Relaxed structures: CuInO2

One point defect at a time was put into CuInO2: Cu vacancy; In vacancy; In interstitial. The perfect cell has 32 atoms. Its lattice was held, and the atoms relaxed.

A neutral Cu vacancy in CuInO2 (P63/mmc), 32-atom cell, spin-polarized, relaxed in PBEsol (VASP):
{"group": "P-6m2", "cell": {"a": 6.621, "c": 11.537}, "sites": [["Cu", "1c", "1/3", "2/3", 0], ["Cu", "3j", 0.3625, 0.1812, 0], ["Cu", "3k", 0.008, 0.504, 0.5], ["In", "2i", "2/3", "1/3", 0.2538], ["In", "6n", 0.164, 0.328, 0.251], ["O", "2g", 0, 0, 0.335], ["O", "2h", "1/3", "2/3", 0.1584], ["O", "6n", 0.0021, 0.501, 0.3431], ["O", "6n", 0.3428, 0.1714, 0.1564]]}

A neutral In vacancy in CuInO2 (P63/mmc), 32-atom cell, spin-polarized, relaxed in PBEsol (VASP):
{"group": "P-3m1", "cell": {"a": 6.621, "c": 11.537}, "sites": [["Cu", "2d", "1/3", "2/3", 0.7484], ["Cu", "6i", 0.1919, 0.3837, 0.2505], ["In", "1b", 0, 0, 0.5], ["In", "3e", 0, 0.5, 0], ["In", "3f", 0, 0.5, 0.5], ["O", "2d", "1/3", "2/3", 0.5906], ["O", "2d", "1/3", "2/3", 0.9032], ["O", "6i", 0.1672, 0.3343, 0.4082], ["O", "6i", 0.1828, 0.3656, 0.0987]]}

A neutral In interstitial in CuInO2 (P63/mmc), 32-atom cell, relaxed in PBEsol (VASP):
{"group": "P3m1", "cell": {"a": 6.621, "c": 11.537}, "sites": [["Cu", "1a", 0, 0, 0.2475], ["Cu", "1c", "2/3", "1/3", 0.7476], ["Cu", "3d", 0.2127, 0.4253, 0.7478], ["Cu", "3d", 0.5091, 0.0182, 0.2476], ["In", "1a", 0, 0, 0.747], ["In", "1b", "1/3", "2/3", 0.0103], ["In", "1b", "1/3", "2/3", 0.4853], ["In", "3d", 0.3344, 0.1672, 0.9992], ["In", "3d", 0.3345, 0.1672, 0.4958], ["O", "1a", 0, 0, 0.0894], ["O", "1a", 0, 0, 0.4056], ["O", "1c", "2/3", "1/3", 0.5904], ["O", "1c", "2/3", "1/3", 0.9047], ["O", "3d", 0.1717, 0.3434, 0.5873], ["O", "3d", 0.1718, 0.3437, 0.9082], ["O", "3d", 0.5031, 0.0062, 0.404], ["O", "3d", 0.5032, 0.0065, 0.0912]]}
